Relaxed structures: PtSb2

Films of PtSb2 with (001) faces were cut to different thicknesses. Each has the bulk's composition, and bare surfaces. The in-plane lattice was held at the bulk's, and all atoms relaxed.

The (001) surface of PtSb2 (Pa-3), 6.5 Å film, relaxed in PBEsol (VASP):
12
Lattice="6.4595 0 0 0 6.4595 0 0 0 17.8539" pbc="T T F"
Sb 5.549 0.914 6.659
Sb 4.14 4.143 6.659
Pt 6.392 3.191 7.554
Pt 3.297 6.421 7.554
Sb 2.375 2.354 7.928
Sb 0.855 5.584 7.928
Sb 5.604 2.354 9.926
Sb 4.085 5.584 9.926
Pt 3.162 3.191 10.3
Pt 0.067 6.421 10.3
Sb 2.319 0.914 11.195
Sb 0.91 4.143 11.195

The (001) surface of PtSb2 (Pa-3), 9.7 Å film, relaxed in PBEsol (VASP):
18
Lattice="6.4595 0 0 0 6.4595 0 0 0 21.0837" pbc="T T F"
Sb 5.498 1.353 6.596
Sb 4.192 4.582 6.596
Pt 3.269 0.367 7.603
Pt 6.421 3.597 7.603
Sb 2.44 2.803 8.002
Sb 0.79 6.032 8.002
Sb 5.613 2.368 9.77
Sb 4.076 5.598 9.77
Pt 0 0 10.542
Pt 3.23 3.23 10.542
Sb 2.383 0.861 11.314
Sb 0.847 4.091 11.314
Sb 5.669 0.427 13.082
Sb 4.02 3.657 13.082
Pt 0.039 2.862 13.481
Pt 3.191 6.092 13.481
Sb 2.268 1.877 14.488
Sb 0.962 5.107 14.488

The (001) surface of PtSb2 (Pa-3), 12.9 Å film, relaxed in PBEsol (VASP):
24
Lattice="6.4595 0 0 0 6.4595 0 0 0 24.3136" pbc="T T F"
Sb 5.506 1.134 6.621
Sb 4.183 4.364 6.621
Pt 3.262 0.16 7.58
Pt 6.427 3.389 7.58
Sb 2.425 2.588 8.034
Sb 0.804 5.818 8.034
Sb 5.604 2.166 9.755
Sb 4.085 5.396 9.755
Pt 3.211 3.037 10.558
Pt 0.019 6.267 10.558
Sb 2.435 0.604 11.322
Sb 0.795 3.834 11.322
Sb 5.664 0.604 12.992
Sb 4.025 3.834 12.992
Pt 6.44 3.037 13.756
Pt 3.249 6.267 13.756
Sb 2.374 2.166 14.559
Sb 0.856 5.396 14.559
Sb 5.655 2.588 16.28
Sb 4.034 5.818 16.28
Pt 0.033 0.16 16.733
Pt 3.197 3.389 16.733
Sb 2.276 1.134 17.693
Sb 0.953 4.364 17.693
